LaPdCuSn2 (P4/nmm)

The starting structure is a calculated one from the Open Quantum Materials Database.

r2SCAN: meta-GGA DFT (our DFT code), gave the structure
HSE06: hybrid DFT (our DFT code), at the r2SCAN geometry
PBEsol: plane-wave DFT (our DFT code), relaxed for itself
MACE-MPA-0: machine-learned potential, relaxed for itself

Computing times, on virtual CPUs of a shared AMD EPYC server
Method | k-points | One run
r2SCAN (our DFT code) | 7×7×3 | 41 s on 1 CPU
r2SCAN (VASP) | 7×7×3 | not given
PBEsol (our DFT code) | 7×7×3 | 21 s on 1 CPU
OFR2 (VASP) | 7×7×3 | not given
r2SCAN+rVV10 (our DFT code) | 7×7×3 | 33 s on 1 CPU
HISS (our DFT code) | 7×7×3 | 56 s on 6 CPUs
HSE06 (our DFT code) | 7×7×3 | 91 s on 6 CPUs
MACE-MPA-0 | n/a | under 1 s on 1 CPU
One run is the wall time to compute the 10-atom cell from scratch, at fixed geometry with those k-points, plus any analysis of its bands, orbitals and charges, which differs between methods.

HSE06 tends to make a metal's bands too wide and its moments too large, so a GGA is often nearer to measurement. The density of states is a broadened average over interpolated bands, and can be 20% or more from the value at the Fermi level itself.

Method | Formation energy (eV/atom) | Volume per atom (Å³) | Density of states at E_F (states/eV per atom) | Highest phonon at Γ (cm⁻¹)
r2SCAN | −0.692 | 22.15 | 0.41 | n/a
HSE06 | n/a | n/a | 0.34 | n/a
PBEsol | −0.682 | 21.55 | 0.43 | 207
MACE-MPA-0 | −0.665 | 22.66 | n/a | 183

It has no band gap in r2SCAN. It has none in HISS or HSE06 either.

At 0 K, PBEsol finds a vibration that is very soft or unstable.

The crystal is tetragonal (P4/nmm). Its primitive cell in POSCAR format:
LaPdCuSn2
1.0
4.5274 0 0
0 4.5274 0
0 0 10.8047
Cu Pd Sn La
2 2 4 2
Direct
0 0 0
0.5 0.5 0
0.5 0 0.6337
0 0.5 0.3663
0 0 0.5
0.5 0.5 0.5
0.5 0 0.8774
0 0.5 0.1226
0.5 0 0.2365
0 0.5 0.7635